Computed properties of KCNTe (Pbcm)

KCNTe was built from KCNS (Pbcm) by replacing S by Te.

Structure relaxed by r2SCAN in the program VASP. Also run on that structure: the hybrid HSE06@PBE (GPAW). Relaxed separately: PBEsol (VASP) and the machine-learned potential PET-OMAD-S.

Computing times, on virtual CPUs of a shared Intel Xeon server
Method | k-points | One run
r2SCAN (VASP) | 4×4×4 | not given
r2SCAN (GPAW) | 4×4×4 | 46 min on 8 CPUs
PBEsol (VASP) | 4×4×4 | not given
LAK (VASP) | 4×4×4 | not given
HSE06@PBE (GPAW) | 2×2×2 | 3 min on 6 CPUs
PET-OMAD-S | n/a | under 1 s on 1 CPU
One run is the wall time to compute the 16-atom cell from scratch, at fixed geometry with those k-points, plus any analysis of its bands, orbitals and charges, which differs between methods.

Spin-orbit coupling is left out of the properties listed below, though the crystal holds Te. The formation energy's elemental references include diamond-cubic C.

The crystal is orthorhombic, Pbcm (No. 57), with a = 7.325 Å, b = 7.044 Å, c = 8.019 Å. Its sites are C 4d (0.212, 0.823, 1/4); N 4d (0.105, 0.949, 1/4); Te 4d (0.609, 0.105, 1/4); K 4c (0.163, 1/4, 0). K has 4 N at 2.95 to 3.14 Å.

Band gap (eV): r2SCAN gives 3.17, HSE06@PBE gives 3.73, PBEsol gives 2.64
Formation energy (eV/atom): r2SCAN gives −0.297, PBEsol gives −0.137, PET-OMAD-S gives −0.124
Volume per atom (Å³): r2SCAN gives 25.86, PBEsol gives 24.88, PET-OMAD-S gives 25.18
Mean static permittivity: PBEsol gives 7.6
Bulk modulus (GPa): PBEsol gives 14, PET-OMAD-S gives 12
Harmonic-mean electron mass (m_e): r2SCAN gives 0.838, PBEsol gives 0.792
Harmonic-mean hole mass (m_e): r2SCAN gives 1.80, PBEsol gives 2.04
Mean electronic permittivity: PBEsol gives 3.82
Shear modulus (GPa): PBEsol gives 7, PET-OMAD-S gives 6

In r2SCAN the gap is indirect; the valence edge is mainly Te p. Local-orbital vdW-DF in the program SIESTA disagrees on the volume per atom, giving 28.07 Å³.

At 0 K, PBEsol finds no imaginary vibration at the zone centre.